Relaxed structures: Ca4Bi2O

Shear strain was applied to Ca4Bi2O between [001] and [100]. The strain is the decrease of the right angle between them, in hundredths of a radian. Only the atoms relaxed in the strained cells.

Ca4Bi2O (I4/mmm), relaxed in vdW-DF-C09 (SIESTA):
{"group": "I4/mmm", "cell": {"a": 4.694, "c": 16.27}, "sites": [["Bi", "4e", 0, 0, 0.3585], ["Ca", "4c", 0, 0.5, 0], ["Ca", "4e", 0, 0, 0.1617], ["O", "2a", 0, 0, 0]]}

Ca4Bi2O (I4/mmm), +1.2% shear strain between [001] and [100], relaxed in HSE06 (VASP):
{"group": "C2/m", "cell": {"a": 17.167, "b": 4.744, "c": 4.744, "beta": 105.35}, "sites": [["Bi", "4i", 0.1405, 0.5, 0.6368], ["Ca", "2b", 0, 0.5, 0], ["Ca", "2c", 0, 0, 0.5], ["Ca", "4i", 0.1634, 0, 0.1595], ["O", "2a", 0, 0, 0]]}

Ca4Bi2O (I4/mmm), +1.2% shear strain between [001] and [100], relaxed in PBEsol (VASP):
{"group": "C2/m", "cell": {"a": 16.97, "b": 4.699, "c": 4.699, "beta": 105.39}, "sites": [["Bi", "4i", 0.141, 0.5, 0.6368], ["Ca", "2b", 0, 0.5, 0], ["Ca", "2c", 0, 0, 0.5], ["Ca", "4i", 0.1627, 0, 0.1584], ["O", "2a", 0, 0, 0]]}

Ca4Bi2O (I4/mmm), +1.2% shear strain between [001] and [100], relaxed in r2SCAN (VASP):
{"group": "C2/m", "cell": {"a": 17.134, "b": 4.744, "c": 4.744, "beta": 105.38}, "sites": [["Bi", "4i", 0.1404, 0.5, 0.6368], ["Ca", "2b", 0, 0.5, 0], ["Ca", "2c", 0, 0, 0.5], ["Ca", "4i", 0.1633, 0, 0.1594], ["O", "2a", 0, 0, 0]]}

Ca4Bi2O (I4/mmm), +1.2% shear strain between [001] and [100], relaxed in vdW-DF-C09 (SIESTA):
{"group": "C2/m", "cell": {"a": 16.877, "b": 4.694, "c": 4.695, "beta": 105.46}, "sites": [["Bi", "4i", 0.1415, 0.5, 0.6372], ["Ca", "2b", 0, 0.5, 0], ["Ca", "2c", 0, 0, 0.5], ["Ca", "4i", 0.1616, 0, 0.1572], ["O", "2a", 0, 0, 0]]}

Ca4Bi2O (I4/mmm), +2.4% shear strain between [001] and [100], relaxed in HSE06 (VASP):
{"group": "C2/m", "cell": {"a": 17.113, "b": 4.744, "c": 4.745, "beta": 104.72}, "sites": [["Bi", "4i", 0.1406, 0.5, 0.6331], ["Ca", "2b", 0, 0.5, 0], ["Ca", "2c", 0, 0, 0.5], ["Ca", "4i", 0.1634, 0, 0.1555], ["O", "2a", 0, 0, 0]]}

Ca4Bi2O (I4/mmm), +2.4% shear strain between [001] and [100], relaxed in PBEsol (VASP):
{"group": "C2/m", "cell": {"a": 16.916, "b": 4.699, "c": 4.699, "beta": 104.75}, "sites": [["Bi", "4i", 0.141, 0.5, 0.6327], ["Ca", "2b", 0, 0.5, 0], ["Ca", "2c", 0, 0, 0.5], ["Ca", "4i", 0.1627, 0, 0.1541], ["O", "2a", 0, 0, 0]]}

Ca4Bi2O (I4/mmm), +2.4% shear strain between [001] and [100], relaxed in r2SCAN (VASP):
{"group": "C2/m", "cell": {"a": 17.08, "b": 4.744, "c": 4.744, "beta": 104.75}, "sites": [["Bi", "4i", 0.1405, 0.5, 0.6331], ["Ca", "2b", 0, 0.5, 0], ["Ca", "2c", 0, 0, 0.5], ["Ca", "4i", 0.1632, 0, 0.1556], ["O", "2a", 0, 0, 0]]}

Ca4Bi2O (I4/mmm), +2.4% shear strain between [001] and [100], relaxed in vdW-DF-C09 (SIESTA):
{"group": "C2/m", "cell": {"a": 16.823, "b": 4.694, "c": 4.695, "beta": 104.82}, "sites": [["Bi", "4i", 0.1416, 0.5, 0.633], ["Ca", "2b", 0, 0.5, 0], ["Ca", "2c", 0, 0, 0.5], ["Ca", "4i", 0.1616, 0, 0.1526], ["O", "2a", 0, 0, 0]]}

Ca4Bi2O (I4/mmm), +3.6% shear strain between [001] and [100], relaxed in HSE06 (VASP):
{"group": "C2/m", "cell": {"a": 17.06, "b": 4.744, "c": 4.745, "beta": 104.08}, "sites": [["Bi", "4i", 0.1406, 0.5, 0.6293], ["Ca", "2b", 0, 0.5, 0], ["Ca", "2c", 0, 0, 0.5], ["Ca", "4i", 0.1634, 0, 0.1514], ["O", "2a", 0, 0, 0]]}

Ca4Bi2O (I4/mmm), +3.6% shear strain between [001] and [100], relaxed in PBEsol (VASP):
{"group": "C2/m", "cell": {"a": 16.863, "b": 4.699, "c": 4.7, "beta": 104.11}, "sites": [["Bi", "4i", 0.1411, 0.5, 0.6288], ["Ca", "2b", 0, 0.5, 0], ["Ca", "2c", 0, 0, 0.5], ["Ca", "4i", 0.1627, 0, 0.1499], ["O", "2a", 0, 0, 0]]}

Ca4Bi2O (I4/mmm), +3.6% shear strain between [001] and [100], relaxed in r2SCAN (VASP):
{"group": "C2/m", "cell": {"a": 17.027, "b": 4.744, "c": 4.744, "beta": 104.11}, "sites": [["Bi", "4i", 0.1406, 0.5, 0.6295], ["Ca", "2b", 0, 0.5, 0], ["Ca", "2c", 0, 0, 0.5], ["Ca", "4i", 0.1632, 0, 0.1516], ["O", "2a", 0, 0, 0]]}

Ca4Bi2O (I4/mmm), +3.6% shear strain between [001] and [100], relaxed in vdW-DF-C09 (SIESTA):
{"group": "C2/m", "cell": {"a": 16.77, "b": 4.694, "c": 4.695, "beta": 104.19}, "sites": [["Bi", "4i", 0.1416, 0.5, 0.6289], ["Ca", "2b", 0, 0.5, 0], ["Ca", "2c", 0, 0, 0.5], ["Ca", "4i", 0.1616, 0, 0.1481], ["O", "2a", 0, 0, 0]]}
